SrCaAg4Al4 (Imma)

This crystal was built from SrZn2Sn2 (P21/m) by replacing Zn by Ag, then replacing Sn by Al, then replacing 50% of the Sr by Ca in an ordered pattern.

r2SCAN: meta-GGA DFT (our DFT code), gave the structure
PBEsol: plane-wave DFT (our DFT code), relaxed for itself
PET-MAD-S 1.6: machine-learned potential, relaxed for itself
HISS: hybrid DFT (our DFT code), relaxed for itself

Computing times, on virtual CPUs of a shared AMD EPYC server
Method | k-points | One run
r2SCAN (our DFT code) | 5×5×5 | 85 s on 2 CPUs
r2SCAN (VASP) | 5×5×5 | not given
PBEsol (our DFT code) | 5×5×5 | 88 s on 1 CPU
r2SCAN (our DFT code, second run) | 5×5×5 | 50 s on 2 CPUs
HISS (our DFT code) | 5×5×5 | 55 s on 16 CPUs
HSE06 (our DFT code) | 5×5×5 | 50 s on 16 CPUs
PET-MAD-S 1.6 | n/a | under 1 s on 1 CPU
One run is the wall time to compute the 20-atom cell from scratch, at fixed geometry with those k-points, plus any analysis of its bands, orbitals and charges, which differs between methods.

HISS tends to make a metal's bands too wide and its moments too large, so a GGA is often nearer to measurement. HISS is a doubly range-separated hybrid on PBE, with exact exchange only at middle range. The density of states is a broadened average over interpolated bands, and can be 20% or more from the value at the Fermi level itself.

data_SrCaAg4Al4
_symmetry_space_group_name_H-M 'Imma'
_symmetry_Int_Tables_number 74
_cell_length_a 6.229
_cell_length_b 6.24
_cell_length_c 21.947
_cell_angle_alpha 90
_cell_angle_beta 90
_cell_angle_gamma 90
loop_
_atom_site_label
_atom_site_fract_x
_atom_site_fract_y
_atom_site_fract_z
Ag1 0 0.25 0.1792
Ag2 0 0.25 0.6861
Ag3 0.2592 0 0
Ca1 0 0.25 0.3755
Sr1 0 0.75 0.1255
Al1 0 0.25 0.0604
Al2 0 0.25 0.5668
Al3 0.25 0.0127 0.25

Property | r2SCAN | PBEsol | PET-MAD-S 1.6 | HISS
Formation energy (eV/atom) | −0.251 | −0.269 | −0.251 | n/a
Volume per atom (Å³) | 21.33 | 20.79 | 21.40 | 21.68
Bulk modulus (GPa) | n/a | n/a | 62 | n/a
Density of states within 0.4 eV of E_F (states/eV per atom) | 0.47 | 0.50 | n/a | 0.41

It has no band gap in r2SCAN. It has none in HISS or HSE06 either.

At 0 K, PET-MAD-S 1.6 finds no imaginary vibration in a supercell of 80 atoms.